Relaxed structures: Zn2Ti3O8

In Zn2Ti3O8, one Zn atom in 4 was replaced by Cd or Sb. All runs used one cell of 26 atoms, in which the atoms and the lattice relaxed.

Zn2Ti3O8 (C2/m), relaxed in HSE06:
{"group": "C2/m", "cell": {"a": 10.243, "b": 5.988, "c": 5.064, "beta": 111.19}, "sites": [["O", "4i", 0.1087, 0.5, 0.7221], ["O", "4i", 0.1103, 0, 0.7491], ["O", "8j", 0.1044, 0.2311, 0.2564], ["Ti", "2a", 0, 0, 0], ["Ti", "4h", 0, 0.2663, 0.5], ["Zn", "4i", 0.1847, 0.5, 0.1541]]}

Zn2Ti3O8 (C2/m), relaxed in PBEsol:
{"group": "C2/m", "cell": {"a": 10.163, "b": 5.979, "c": 5.06, "beta": 111.39}, "sites": [["O", "4i", 0.1101, 0.5, 0.7257], ["O", "4i", 0.1114, 0, 0.749], ["O", "8j", 0.1065, 0.2316, 0.2571], ["Ti", "2a", 0, 0, 0], ["Ti", "4h", 0, 0.2658, 0.5], ["Zn", "4i", 0.1839, 0.5, 0.1528]]}

Zn2Ti3O8 (C2/m), relaxed in r2SCAN+D3(BJ)-ATM:
{"group": "C2/m", "cell": {"a": 10.164, "b": 5.987, "c": 5.065, "beta": 111.69}, "sites": [["O", "4i", 0.1107, 0.5, 0.7265], ["O", "4i", 0.1112, 0, 0.75], ["O", "8j", 0.1067, 0.2318, 0.2583], ["Ti", "2a", 0, 0, 0], ["Ti", "4h", 0, 0.266, 0.5], ["Zn", "4i", 0.1843, 0.5, 0.155]]}

Cd substituting for Zn in Zn2Ti3O8 (C2/m), 1 in 4, relaxed in HSE06:
26
Lattice="0 -6.001 0 -3.3765 3.0005 -4.6745 7.2001 -3.0005 -4.7136" pbc="T T T"
O 2.166 0 -8.271
O 2.097 -3 -8.077
O 4.438 -4.626 -8.043
O 4.438 -1.375 -8.043
Ti 2.737 -4.379 -7.063
Ti 2.737 -1.622 -7.063
Cd 5.458 -6.001 -6.336
O 3.484 -3 -5.995
O 3.344 -6.001 -5.886
O 1.232 -4.595 -5.891
O 1.232 -1.406 -5.891
O -1.652 -3 -5.778
Zn 0.265 -3 -5.284
Ti 7.179 -3 -4.718
Ti 1.834 0 -4.727
Zn 3.584 -3 -4.008
Zn -1.709 0 -3.807
O 2.522 -4.598 -3.495
O 2.522 -1.403 -3.495
O 0.315 0 -3.463
O 0.283 -3 -3.274
Ti 1.127 -4.423 -2.276
Ti 1.127 -1.578 -2.276
O -0.453 -4.665 -1.186
O 1.766 -3 -1.21
O -0.453 -1.336 -1.186

Cd substituting for Zn in Zn2Ti3O8 (C2/m), 1 in 4, relaxed in PBEsol:
26
Lattice="0 -5.9942 0 -3.3367 2.9971 -4.6347 7.1818 -2.9971 -4.7217" pbc="T T T"
Ti 3.838 0 -9.349
O 2.179 0 -8.252
O 2.117 -2.997 -8.093
O 4.467 -4.616 -8.011
O 4.467 -1.378 -8.011
Ti 2.74 -4.376 -7.05
Ti 2.74 -1.618 -7.05
Cd 5.452 -5.994 -6.298
O 3.486 -2.997 -5.973
O 3.35 -5.994 -5.872
O 1.23 -4.585 -5.881
O 1.23 -1.409 -5.881
O -1.604 -2.997 -5.73
Zn 0.297 -2.997 -5.257
Ti 1.844 0 -4.706
Zn 3.573 -2.997 -4.003
Zn -1.676 0 -3.758
O 2.543 -4.592 -3.489
O 2.543 -1.402 -3.489
O 0.32 0 -3.446
O 0.299 -2.997 -3.274
Ti 1.135 -4.417 -2.262
Ti 1.135 -1.577 -2.262
O -0.452 -4.66 -1.184
O 1.771 -2.997 -1.183
O -0.452 -1.334 -1.184

Cd substituting for Zn in Zn2Ti3O8 (C2/m), 1 in 4, relaxed in r2SCAN:
26
Lattice="0 -6.0143 0 -3.3413 3.0071 -4.6269 7.2219 -3.0071 -4.7354" pbc="T T T"
O 2.212 0 -8.265
O 2.148 -3.007 -8.113
O 4.5 -4.632 -8.009
O 4.5 -1.383 -8.009
Ti 2.768 -4.391 -7.06
Ti 2.768 -1.623 -7.06
Cd 5.484 -6.014 -6.247
O 3.507 -3.007 -5.978
O 3.368 -6.014 -5.878
O 1.248 -4.6 -5.895
O 1.248 -1.414 -5.895
O -1.598 -3.007 -5.723
Zn 0.311 -3.007 -5.268
Ti 1.853 0 -4.715
Ti -3.333 -3.007 -4.617
Zn 3.597 -3.007 -4.001
Zn -1.674 0 -3.74
O 2.552 -4.604 -3.495
O 2.552 -1.41 -3.495
O 0.331 0 -3.454
O 0.303 -3.007 -3.275
Ti 1.142 -4.429 -2.267
Ti 1.142 -1.585 -2.267
O -0.444 -4.679 -1.186
O 1.78 -3.007 -1.185
O -0.444 -1.335 -1.186

Cd substituting for Zn in Zn2Ti3O8 (C2/m), 1 in 4, relaxed in r2SCAN+D3(BJ)-ATM:
26
Lattice="0 -6.0026 0 -3.3176 3.0013 -4.5748 7.2421 -3.0013 -4.7341" pbc="T T T"
O 2.192 -3.001 -8.099
O 4.541 -4.623 -7.955
O 4.541 -1.38 -7.955
Ti 2.801 -4.387 -7.028
Ti 2.801 -1.616 -7.028
Cd 5.503 -6.003 -6.117
O 1.272 -4.594 -5.884
O 3.527 -3.001 -5.945
O 1.272 -1.409 -5.884
O 3.389 -6.003 -5.846
O -1.568 -3.001 -5.662
Zn 0.345 -3.001 -5.26
Ti 1.87 0 -4.686
Ti -3.276 -3.001 -4.553
Zn 3.612 -3.001 -3.968
O 5.575 -3.001 -3.655
Zn -1.652 0 -3.676
O 2.566 -4.597 -3.479
O 2.566 -1.405 -3.479
O 0.347 0 -3.442
O 0.321 -3.001 -3.27
Ti 1.141 -4.416 -2.258
Ti 1.141 -1.587 -2.258
O -0.435 -4.676 -1.188
O 1.783 -3.001 -1.174
O -0.435 -1.327 -1.188

Sb substituting for Zn in Zn2Ti3O8 (C2/m), 1 in 4, spin-polarized, relaxed in HSE06:
26
Lattice="0 -5.9416 0 -3.4717 2.9708 -4.6752 7.3593 -2.9708 -4.6814" pbc="T T T"
Ti 3.988 -5.942 -9.171
O 4.522 -4.55 -8.048
O 4.522 -1.392 -8.048
Ti 2.738 -4.31 -7.039
Ti 2.738 -1.631 -7.039
O 3.582 -2.971 -5.97
O 3.248 -5.942 -5.907
O 1.176 -4.514 -5.929
O 1.176 -1.427 -5.929
Sb 5.709 -5.942 -5.769
O -1.727 -2.971 -5.768
Zn 0.19 -2.971 -5.256
Ti 1.782 0 -4.792
Zn 3.686 -2.971 -4.009
Zn -1.701 0 -3.777
O 5.664 -5.942 -3.686
O 5.702 -2.971 -3.636
O 2.531 -4.547 -3.527
O 2.531 -1.395 -3.527
O 0.298 0 -3.442
O 0.281 -2.971 -3.248
Ti 1.174 -4.382 -2.296
Ti 1.174 -1.56 -2.296
O -0.427 -4.564 -1.156
O 1.825 -2.971 -1.221
O -0.427 -1.377 -1.156

Sb substituting for Zn in Zn2Ti3O8 (C2/m), 1 in 4, spin-polarized, relaxed in PBEsol:
26
Lattice="0 -5.9439 0 -3.4048 2.972 -4.6107 7.3156 -2.972 -4.6895" pbc="T T T"
Ti 4.013 -5.944 -9.137
O 4.56 -4.559 -7.964
O 4.56 -1.385 -7.964
Ti 2.726 -4.325 -7.016
Ti 2.726 -1.619 -7.016
O 3.561 -2.972 -5.957
O 3.299 -5.944 -5.887
Sb 5.637 -5.944 -5.884
O 1.195 -4.519 -5.896
O 1.195 -1.425 -5.896
O -1.579 0 -5.77
O -1.645 -2.972 -5.672
Zn 0.253 -2.972 -5.198
Ti 1.818 0 -4.719
Zn 3.665 -2.972 -4.004
O 5.604 -5.944 -3.701
O 5.644 -2.972 -3.66
Zn -1.657 0 -3.705
O 2.562 -4.542 -3.508
O 2.562 -1.401 -3.508
O 0.328 0 -3.423
O 0.272 -2.972 -3.218
Ti 1.183 -4.382 -2.257
Ti 1.183 -1.562 -2.257
O -0.433 -4.597 -1.169
O -0.433 -1.347 -1.169

Sb substituting for Zn in Zn2Ti3O8 (C2/m), 1 in 4, spin-polarized, relaxed in r2SCAN:
26
Lattice="0 -5.9566 0 -3.4358 2.9783 -4.6592 7.3364 -2.9783 -4.7049" pbc="T T T"
Ti 3.997 -5.957 -9.184
O 4.536 -4.555 -8.052
O 4.536 -1.401 -8.052
Ti 2.731 -4.327 -7.051
Ti 2.731 -1.63 -7.051
O 3.584 -2.978 -5.984
O 3.266 -5.957 -5.92
O 1.176 -4.524 -5.933
O 1.176 -1.433 -5.933
Sb 5.677 -5.957 -5.811
O -1.679 -2.978 -5.747
Zn 0.222 -2.978 -5.24
Ti 1.796 0 -4.777
Zn 3.678 -2.978 -4.028
O 5.623 -5.957 -3.716
O 5.666 -2.978 -3.666
Zn -1.674 0 -3.747
O 2.552 -4.553 -3.535
O 2.552 -1.403 -3.535
O 0.309 0 -3.44
O 0.292 -2.978 -3.252
Ti 1.187 -4.393 -2.284
Ti 1.187 -1.564 -2.284
O -0.43 -4.584 -1.167
O 1.833 -2.978 -1.198
O -0.43 -1.373 -1.167

Sb substituting for Zn in Zn2Ti3O8 (C2/m), 1 in 4, spin-polarized, relaxed in r2SCAN+D3(BJ)-ATM:
26
Lattice="0 -5.9469 0 -3.4138 2.9734 -4.6335 7.3213 -2.9734 -4.7027" pbc="T T T"
Ti 4.002 -5.947 -9.161
O 4.541 -4.548 -8.025
O 4.541 -1.399 -8.025
Ti 2.734 -4.318 -7.034
Ti 2.734 -1.629 -7.034
O 3.588 -2.973 -5.966
O 3.276 -5.947 -5.9
O 1.182 -4.519 -5.919
O 1.182 -1.428 -5.919
Sb 5.66 -5.947 -5.822
O -1.657 -2.973 -5.714
Zn 0.24 -2.973 -5.222
Ti 1.802 0 -4.76
Zn 3.673 -2.973 -4.013
O 5.603 -5.947 -3.725
O 5.652 -2.973 -3.666
Zn -1.658 0 -3.718
O 2.555 -4.546 -3.523
O 2.555 -1.401 -3.523
O 0.318 0 -3.428
O 0.294 -2.973 -3.239
Ti 1.189 -4.386 -2.273
Ti 1.189 -1.561 -2.273
O -0.431 -4.581 -1.168
O 1.833 -2.973 -1.186
O -0.431 -1.366 -1.168
